Relaxed structures: BiSCl

A uniaxial stress strained BiSCl along [001]. Positive strain is tensile. The atoms and the rest of the lattice relaxed, so that the only stress is the imposed one.

BiSCl (Pnma), +1.5% uniaxial strain along [001], relaxed in PBE+D3(BJ) (VASP):
{"group": "Pnma", "cell": {"a": 7.718, "b": 3.978, "c": 9.927}, "sites": [["Bi", "4c", 0.1436, 0.25, 0.1334], ["Cl", "4c", 0.0177, 0.25, 0.691], ["S", "4c", 0.1808, 0.75, 0.9495]]}

BiSCl (Pnma), +3% uniaxial strain along [001], relaxed in PBE+D3(BJ) (VASP):
{"group": "Pnma", "cell": {"a": 7.656, "b": 3.971, "c": 10.073}, "sites": [["Bi", "4c", 0.1434, 0.25, 0.132], ["Cl", "4c", 0.0198, 0.25, 0.6944], ["S", "4c", 0.1833, 0.75, 0.9508]]}

BiSCl (Pnma), +4.5% uniaxial strain along [001], relaxed in PBE+D3(BJ) (VASP):
{"group": "Pnma", "cell": {"a": 7.594, "b": 3.965, "c": 10.22}, "sites": [["Bi", "4c", 0.1431, 0.25, 0.1306], ["Cl", "4c", 0.0216, 0.25, 0.6979], ["S", "4c", 0.1859, 0.75, 0.9521]]}

BiSCl (Pnma), +4.5% uniaxial strain along [001], other dimensions held, relaxed in PBE+D3(BJ) (VASP):
{"group": "Pnma", "cell": {"a": 7.779, "b": 3.987, "c": 10.22}, "sites": [["Bi", "4c", 0.1363, 0.25, 0.1325], ["Cl", "4c", 0.0235, 0.25, 0.6978], ["S", "4c", 0.1825, 0.75, 0.9542]]}
